Computed properties of AlIn3SbAs3 (R3m)

This crystal was derived from InAs (F-43m) by replacing 25% of the In by Al in an ordered pattern, then replacing 25% of the As by Sb in an ordered pattern.

The geometry is from PBEsol (VASP, 450 eV cutoff) under symmetry constraints. Values from the machine-learned potential MACE-MPA-0 follow a separate relaxation.

Computing times, on virtual CPUs of a shared server
Method | k-points | One run
PBEsol (VASP) | 4×4×4 | 73 s on 1 CPU
MACE-MPA-0 | n/a | under 1 s on 1 CPU
One run is the wall time to compute the 8-atom cell from scratch, at fixed geometry with those k-points, plus any analysis of its bands, orbitals and charges, which differs between methods.

The hardness isn't simulated, but is estimated as 0.151 times the shear modulus, by Teter's empirical rule. In tests on known covalent crystals, that was typically within 20% of the measured hardness, and at times 50% off. It leaves out the hardening of real samples by alloying, dopants and other defects.

The crystal is trigonal (R3m). Its primitive cell in POSCAR format:
AlIn3SbAs3
1.0
0.0083 6.0958 0.0083
0.0083 0.0083 6.0958
6.0958 0.0083 0.0083
Sb As Al In
1 3 1 3
Direct
0.0117 0.0117 0.0117
0.0087 0.4901 0.4901
0.4901 0.0087 0.4901
0.4901 0.4901 0.0087
0.2616 0.2616 0.2616
0.2549 0.7414 0.7414
0.7414 0.2549 0.7414
0.7414 0.7414 0.2549

Property | PBEsol | MACE-MPA-0
Band gap (eV) | 0.05 | n/a
Formation energy (eV/atom) | −0.185 | −0.237
Volume per atom (Å³) | 28.31 | 29.53
Bulk modulus (GPa) | 53 | 52
Vickers hardness estimate (GPa) | 3.7 | 3.3

The PBEsol gap is so narrow that the bands may be crossed or inverted.

At 0 K, PBEsol finds no imaginary vibration at the zone centre. Its PBEsol energy of mixing from AlIn3As4 and AlIn3Sb4 in the P-43m structure is +19 meV/atom.